Relaxed structures: Nb2CN

In Nb2CN, one Nb atom in 14 was replaced by Zr, Sb or Bi. All runs used one cell of 28 atoms, in which the atoms and the lattice relaxed.

Zr substituting for Nb in Nb2CN (R-3m), 1 in 14, relaxed in LDA:
{"group": "R3", "cell": {"a": 8.255, "c": 15.294}, "sites": [["C", "3a", 0, 0, 0.6416], ["C", "9b", 0.0483, 0.2392, 0.3094], ["C", "9b", 0.1421, 0.7131, 0.6424], ["N", "3a", 0, 0, 0.1428], ["N", "9b", 0.0461, 0.2374, 0.8094], ["N", "9b", 0.1388, 0.7172, 0.1438], ["Nb", "3a", 0, 0, 0.8981], ["Nb", "9b", 0.0458, 0.237, 0.0532], ["Nb", "9b", 0.048, 0.2395, 0.5649], ["Nb", "9b", 0.1423, 0.7135, 0.8977], ["Nb", "9b", 0.1435, 0.7129, 0.3869], ["Zr", "3a", 0, 0, 0.3943]]}

Sb substituting for Nb in Nb2CN (R-3m), 1 in 14, relaxed in LDA:
{"group": "R3", "cell": {"a": 8.274, "c": 15.37}, "sites": [["C", "3a", 0, 0, 0.2189], ["C", "9b", 0.0449, 0.8075, 0.8823], ["C", "9b", 0.146, 0.4298, 0.2115], ["N", "3a", 0, 0, 0.7123], ["N", "9b", 0.0518, 0.8023, 0.3803], ["N", "9b", 0.1392, 0.4302, 0.7139], ["Nb", "3a", 0, 0, 0.9594], ["Nb", "9b", 0.0385, 0.8113, 0.1367], ["Nb", "9b", 0.0493, 0.8077, 0.6277], ["Nb", "9b", 0.1399, 0.4253, 0.9592], ["Nb", "9b", 0.1449, 0.4374, 0.4705], ["Sb", "3a", 0, 0, 0.463]]}

Bi substituting for Nb in Nb2CN (R-3m), 1 in 14, relaxed in LDA:
{"group": "R3", "cell": {"a": 8.322, "c": 15.423}, "sites": [["Bi", "3a", 0, 0, 0.5421], ["C", "3a", 0, 0, 0.7787], ["C", "9b", 0.0528, 0.2451, 0.4524], ["C", "9b", 0.1404, 0.7099, 0.7849], ["N", "3a", 0, 0, 0.2877], ["N", "9b", 0.0415, 0.2357, 0.9526], ["N", "9b", 0.1232, 0.7233, 0.288], ["Nb", "3a", 0, 0, 0.0401], ["Nb", "9b", 0.0402, 0.2286, 0.1956], ["Nb", "9b", 0.0543, 0.245, 0.7078], ["Nb", "9b", 0.1421, 0.7171, 0.0403], ["Nb", "9b", 0.1468, 0.7049, 0.5288]]}
